Relaxed structures from a DFT study of Nb on Ga's site in Ga2O3 (R-3c)

They can include metastable forms and reference structures, such as a clean host or a free molecule. Learned potentials proposed many of the starting structures, and made any amorphous part.

A periodic cell (Ga31NbO48, charge +1, net moment 1 μB), relaxed in DD-RSH-CAM:
80
Lattice="-4.9855 -8.6352 0 -9.971 0 0 -4.9855 -2.8784 -8.9624" pbc="T T T"
Ga -14.956 -8.641 -8.671
Ga -9.972 -8.605 -8.695
Ga -7.505 -4.376 -8.726
Ga -12.421 -4.321 -8.701
O -8.953 -10.032 -7.886
O -9.211 -7.056 -7.853
O -11.465 -5.763 -7.856
O -14.132 -4.497 -7.853
O -9.207 -4.451 -7.854
O -6.729 -2.787 -7.868
O -13.957 -10.077 -7.843
O -16.679 -8.755 -7.842
O -11.704 -8.786 -7.834
O -14.192 -7.079 -7.844
O -6.478 -5.759 -7.85
O -11.702 -2.74 -7.842
Ga -12.444 -7.184 -7.024
Ga -7.482 -7.193 -7.022
Ga -9.961 -2.891 -7.027
Nb -5.035 -2.9 -7.015
Ga -17.393 -10.043 -6.433
Ga -12.532 -10.009 -6.387
Ga -14.943 -5.838 -6.422
Ga -9.966 -5.755 -6.432
O -15.687 -10.21 -5.602
O -10.765 -10.178 -5.57
O -13.24 -8.471 -5.587
O -8.237 -8.514 -5.607
O -15.949 -7.218 -5.596
O -10.953 -7.19 -5.609
O -13.21 -5.884 -5.604
O -8.228 -5.894 -5.61
O -10.724 -4.183 -5.612
O -5.723 -4.247 -5.584
O -13.452 -2.855 -5.604
O -8.439 -2.878 -5.614
Ga -14.965 -8.637 -4.751
Ga -9.969 -8.609 -4.768
Ga -12.454 -4.321 -4.775
Ga -7.489 -4.331 -4.766
Ga -12.465 -7.187 -4.181
Ga -7.477 -7.197 -4.189
Ga -9.968 -2.881 -4.191
Ga -4.989 -2.87 -4.1
O -11.482 -8.628 -3.36
O -6.495 -8.636 -3.359
O -14.203 -7.324 -3.355
O -9.211 -7.324 -3.364
O -11.707 -5.62 -3.364
O -6.725 -5.626 -3.361
O -8.988 -4.318 -3.373
O -4.001 -4.316 -3.369
O -11.708 -3.007 -3.375
O -6.726 -3.01 -3.363
O -9.217 -1.306 -3.366
O -4.226 -1.299 -3.36
Ga -2.483 -1.439 -2.555
Ga -9.97 -5.755 -2.542
Ga -4.986 -5.761 -2.543
Ga -7.485 -1.431 -2.544
Ga -12.458 -4.324 -1.956
Ga -7.48 -4.317 -1.953
Ga -14.956 -8.636 -1.943
Ga -9.969 -8.632 -1.948
O -13.216 -8.77 -1.121
O -8.229 -8.773 -1.123
O -10.72 -7.067 -1.12
O -5.751 -7.076 -1.107
O -13.447 -5.752 -1.138
O -8.467 -5.748 -1.127
O -10.726 -4.458 -1.131
O -5.741 -4.455 -1.13
O -8.228 -2.755 -1.136
O -3.256 -2.756 -1.138
O -10.944 -1.451 -1.117
O -5.961 -1.444 -1.131
Ga -12.456 -7.186 -0.316
Ga -7.504 -7.178 -0.327
Ga -9.957 -2.907 -0.317
Ga -4.991 -2.886 -0.299
